Relaxed structures: LaTe3

In a sheet of LaTe3, one Te atom in 24 (4-fold site) was replaced by Se, Br or Sb. All runs used one cell of 32 atoms, in which the atoms and the in-plane lattice relaxed.

A sheet of LaTe3, relaxed in LDA (CP2K):
32
Lattice="8.0746 6.3132 0 -8.0746 6.3132 0 0 0 20.2186" pbc="T T F"
Te -3.028 2.946 6.381
Te 1.009 2.946 6.381
Te -7.065 6.524 6.381
Te -3.028 6.524 6.381
Te 1.009 6.524 6.381
Te 5.047 6.524 6.381
Te -3.028 9.259 6.381
Te 1.009 9.259 6.381
La -1.009 1.578 8.549
La -5.047 7.892 8.549
La -1.009 7.892 8.549
La 3.028 7.892 8.549
Te -5.047 4.735 9.197
Te -1.009 4.735 9.197
Te 3.028 4.735 9.197
Te -1.009 11.048 9.197
Te 1.009 1.578 11.022
Te -3.028 7.892 11.022
Te 1.009 7.892 11.022
Te 5.047 7.892 11.022
La -3.028 4.735 11.67
La 1.009 4.735 11.67
La 5.047 4.735 11.67
La 1.009 11.048 11.67
Te -1.009 3.368 13.837
Te 3.028 3.368 13.837
Te -5.047 6.102 13.837
Te -1.009 6.102 13.837
Te 3.028 6.102 13.837
Te 7.065 6.102 13.837
Te -1.009 9.681 13.837
Te 3.028 9.681 13.837

Se substituting for Te (4-fold site) in a sheet of LaTe3, 1 in 24, relaxed in PBEsol (our DFT code) (doubtful: the cells may differ in a second way, such as a distortion that only some of them made, so their differences needn't come from the stated change):
32
Lattice="8.4184 6.248 0 -8.4184 6.248 0 0 0 20.2186" pbc="T T F"
Te 1.688 2.879 6.243
Te 1.688 6.493 6.243
Te 4.626 6.493 6.243
Te -3.793 9.127 6.243
Te -3.259 2.914 6.581
Te -7.264 6.458 6.581
Te -3.259 6.458 6.581
Te 1.154 9.162 6.581
La -1.052 1.562 8.537
La -1.052 7.81 8.537
La -5.262 7.717 8.82
La 3.157 7.903 8.82
Te -0.942 4.686 9.038
Te -1.162 10.934 9.038
Se -5.262 4.686 9.358
Te 3.157 4.686 9.507
Te 0.876 1.598 11.017
Te -2.98 7.846 11.017
Te 0.876 7.774 11.017
Te 5.438 7.774 11.017
La -3.22 4.686 11.416
La 1.116 10.934 11.416
La 0.964 4.686 11.838
La 5.35 4.686 11.838
Te -5.262 6.032 13.677
Te 3.157 9.588 13.677
Te -1.439 3.328 13.774
Te 3.157 3.314 13.762
Te -1.439 6.044 13.774
Te 7.753 6.044 13.774
Te 3.157 6.058 13.762
Te -0.666 9.576 13.774

Br substituting for Te (4-fold site) in a sheet of LaTe3, 1 in 24, relaxed in PBEsol (our DFT code):
32
Lattice="8.1167 6.2667 0 -8.1167 6.2667 0 0 0 20.2186" pbc="T T F"
Te -3.054 2.951 6.331
Te -7.092 6.449 6.331
Te -3.054 6.449 6.331
Te 1.025 9.218 6.331
Te 1.114 2.901 6.379
Te 1.114 6.5 6.379
Te 4.973 6.5 6.379
Te -3.144 9.167 6.379
La -1.015 1.567 8.52
La -1.015 7.833 8.52
La -5.073 7.801 8.561
La 3.044 7.866 8.561
Te -0.886 4.7 9.194
Te 3.044 4.7 9.202
Te -1.143 10.967 9.194
Br -5.073 4.7 9.367
Te 1.012 1.566 11.006
Te -3.041 7.832 11.006
Te 1.012 7.835 11.006
Te 5.076 7.835 11.006
La -3.004 4.7 11.619
La 0.975 10.967 11.619
La 1.032 4.7 11.744
La 5.055 4.7 11.744
Te -5.073 6.059 13.758
Te 3.044 9.607 13.758
Te -1.077 3.341 13.855
Te 3.044 3.336 13.927
Te -1.077 6.059 13.855
Te 3.044 6.064 13.927
Te 7.164 6.059 13.855
Te -0.953 9.607 13.855

Br substituting for Te (4-fold site) in a sheet of LaTe3, 1 in 24, relaxed in LDA (CP2K):
32
Lattice="8.1451 6.2621 0 -8.1451 6.2621 0 0 0 20.2186" pbc="T T F"
Te 1.106 2.906 6.413
Te -3.065 2.965 6.372
Te -7.117 6.428 6.372
Te -3.065 6.428 6.372
Te 1.106 6.487 6.413
Te 5.003 6.487 6.413
Te -3.142 9.169 6.413
Te 1.028 9.227 6.372
La -1.018 1.566 8.517
La -1.018 7.828 8.517
La -5.091 7.795 8.553
La 3.054 7.861 8.553
Te -0.89 4.697 9.213
Te 3.054 4.697 9.231
Te -1.147 10.959 9.213
Br -5.091 4.697 9.373
Te 1.016 1.566 10.986
Te -3.052 7.828 10.986
Te 1.016 7.827 10.986
Te 5.093 7.827 10.986
La -3.017 4.697 11.611
La 0.981 10.959 11.611
La 1.029 4.697 11.757
La 5.08 4.697 11.757
Te -5.091 6.065 13.722
Te 3.054 9.59 13.722
Te -1.098 3.327 13.821
Te -1.098 6.066 13.821
Te 7.207 6.066 13.821
Te -0.938 9.589 13.821
Te 3.054 3.322 13.888
Te 3.054 6.071 13.888
